Relaxed structures: Al2TiO5

The amount of Pd in Al2TiO5 was varied, by putting it in place of one Al atom in cells of 32 and 16 atoms. In each cell the atoms and the lattice relaxed.

Pd substituting for Al in Al2TiO5 (Cmcm), 12.5% Pd, spin-polarized, relaxed in HSE06:
32
Lattice="-1.806 4.7028 0.0397 5.4224 4.7046 0.0388 -3.6129 -0.0824 -9.8068" pbc="T T T"
Al -1.804 5.838 -9.36
Pd -3.613 1.282 -9.246
O -1.672 1.71 -9.135
O -0.13 6.408 -9.08
O -1.783 4.171 -8.668
O -0.024 8.815 -8.589
Ti -1.786 2.975 -7.278
Ti -0.019 7.65 -7.196
O -0.008 2.263 -7.146
O 1.818 7.007 -7.106
O -1.796 4.276 -6.028
O 1.8 4.278 -6.006
O -1.812 1.756 -5.481
Al -1.808 6.024 -5.401
Al 1.812 6.021 -5.386
O 0.009 6.458 -5.446
Al -1.797 3.346 -4.34
Al 1.8 3.362 -4.319
O 0.004 2.911 -4.205
O 1.807 7.626 -4.139
O -1.799 5.09 -3.769
O 1.803 5.099 -3.728
Ti -0.001 1.641 -2.498
Ti 1.814 6.404 -2.45
O -1.788 2.379 -2.449
O 1.79 2.402 -2.427
O -1.81 4.998 -1.261
O 1.815 5.061 -1.167
O 1.814 7.598 -0.706
O -0.003 2.969 -0.62
Al 1.843 3.338 -0.547
Al 3.581 8.046 -0.473

Pd substituting for Al in Al2TiO5 (Cmcm), 12.5% Pd, spin-polarized, relaxed in PBEsol:
32
Lattice="-1.8209 4.7074 0.0226 5.4656 4.7085 0.0217 -3.642 -0.0469 -9.7459" pbc="T T T"
Al -1.821 5.907 -9.251
Pd -3.641 1.321 -9.191
O -1.701 1.753 -9.096
O -0.116 6.456 -9.064
O -1.806 4.213 -8.608
O -0.018 8.861 -8.566
Ti -1.806 2.958 -7.258
O -1.827 6.921 -7.161
Ti -0.017 7.655 -7.196
O 1.829 7.028 -7.077
O -1.789 4.276 -6.011
O 1.794 4.292 -5.99
O -1.819 1.751 -5.465
Al -1.821 6.03 -5.404
Al 1.824 6.042 -5.372
O 0 6.471 -5.437
Al -1.812 3.356 -4.319
Al 1.814 3.369 -4.295
O 0 2.929 -4.194
O 1.825 7.645 -4.157
O -1.82 5.109 -3.76
O 1.821 5.114 -3.708
Ti 0.001 1.685 -2.482
O -1.808 2.423 -2.424
O 1.811 2.446 -2.424
Ti 1.825 6.437 -2.435
O -1.817 5.02 -1.285
O 1.825 5.096 -1.157
O 1.823 7.637 -0.697
O 0.002 2.996 -0.637
Al 1.853 3.36 -0.557
Al 3.615 8.054 -0.524

Pd substituting for Al in Al2TiO5 (Cmcm), 12.5% Pd, spin-polarized, relaxed in r2SCAN:
32
Lattice="-1.8112 4.709 0.035 5.4391 4.7111 0.034 -3.624 -0.0727 -9.8168" pbc="T T T"
Al -1.81 5.858 -9.364
Pd -3.623 1.291 -9.249
O -1.672 1.726 -9.153
O -0.135 6.427 -9.105
O -1.792 4.188 -8.68
O -0.023 8.827 -8.612
Ti -1.792 2.973 -7.293
O -0.008 2.245 -7.165
Ti -0.019 7.654 -7.213
O 1.824 7.009 -7.111
O -1.796 4.282 -6.037
O 1.801 4.287 -6.016
O -1.816 1.752 -5.481
Al -1.814 6.031 -5.414
Al 1.819 6.032 -5.397
O 0.007 6.464 -5.449
Al -1.802 3.354 -4.346
Al 1.805 3.368 -4.323
O 0.003 2.925 -4.218
O 1.814 7.646 -4.16
O -1.806 5.1 -3.779
O 1.81 5.108 -3.736
Ti 0 1.657 -2.5
Ti 1.819 6.424 -2.456
O -1.795 2.406 -2.445
O 1.798 2.428 -2.434
O -1.812 5.007 -1.272
O 1.819 5.075 -1.169
O 1.818 7.624 -0.706
O 0 2.99 -0.629
Al 1.847 3.348 -0.555
Al 3.595 8.055 -0.496

Pd substituting for Al in Al2TiO5 (Cmcm), 25% Pd, spin-polarized, relaxed in HSE06:
16
Lattice="-3.6976 0 0 -1.8488 4.714 0.0474 0 -0.0979 -9.7948" pbc="T T T"
Pd -3.698 1.238 -9.266
O -1.849 1.684 -9.153
O -1.849 4.061 -8.639
Ti -1.849 2.96 -7.199
O -3.698 2.306 -7.095
O -1.849 4.292 -6
O -1.849 1.764 -5.451
Al -3.698 1.34 -5.417
Al -1.849 3.348 -4.291
O -3.698 2.92 -4.173
O -3.698 0.394 -3.8
Ti -3.698 1.666 -2.488
O -1.849 2.379 -2.428
O -3.698 0.281 -1.334
O -3.698 2.965 -0.689
Al -1.849 3.331 -0.557

Pd substituting for Al in Al2TiO5 (Cmcm), 25% Pd, spin-polarized, relaxed in PBEsol:
16
Lattice="-3.7089 0 0 -1.8544 4.7273 0.035 0 -0.0725 -9.776" pbc="T T T"
Pd -3.709 1.265 -9.233
O -1.854 1.734 -9.127
O -1.854 4.094 -8.631
Ti -1.854 2.958 -7.203
O -3.709 2.303 -7.097
O -1.854 4.308 -6.004
Al -3.709 1.343 -5.412
O -1.854 1.765 -5.445
Al -1.854 3.363 -4.291
O -3.709 2.938 -4.18
O -3.709 0.4 -3.785
Ti -3.709 1.701 -2.482
O -1.854 2.419 -2.429
O -3.709 0.304 -1.328
O -3.709 2.996 -0.703
Al -1.854 3.349 -0.578

Pd substituting for Al in Al2TiO5 (Cmcm), 25% Pd, spin-polarized, relaxed in r2SCAN:
16
Lattice="-3.7056 0 0 -1.8528 4.7269 0.0409 0 -0.0844 -9.8074" pbc="T T T"
Pd -3.706 1.252 -9.262
O -1.853 1.712 -9.164
O -1.853 4.068 -8.662
Ti -1.853 2.962 -7.215
O -3.706 2.298 -7.107
O -1.853 4.308 -6.012
O -1.853 1.765 -5.452
Al -3.706 1.342 -5.423
Al -1.853 3.363 -4.299
O -3.706 2.938 -4.19
O -3.706 0.398 -3.804
Ti -3.706 1.688 -2.491
O -1.853 2.411 -2.436
O -3.706 0.294 -1.331
O -3.706 2.993 -0.707
Al -1.853 3.346 -0.578
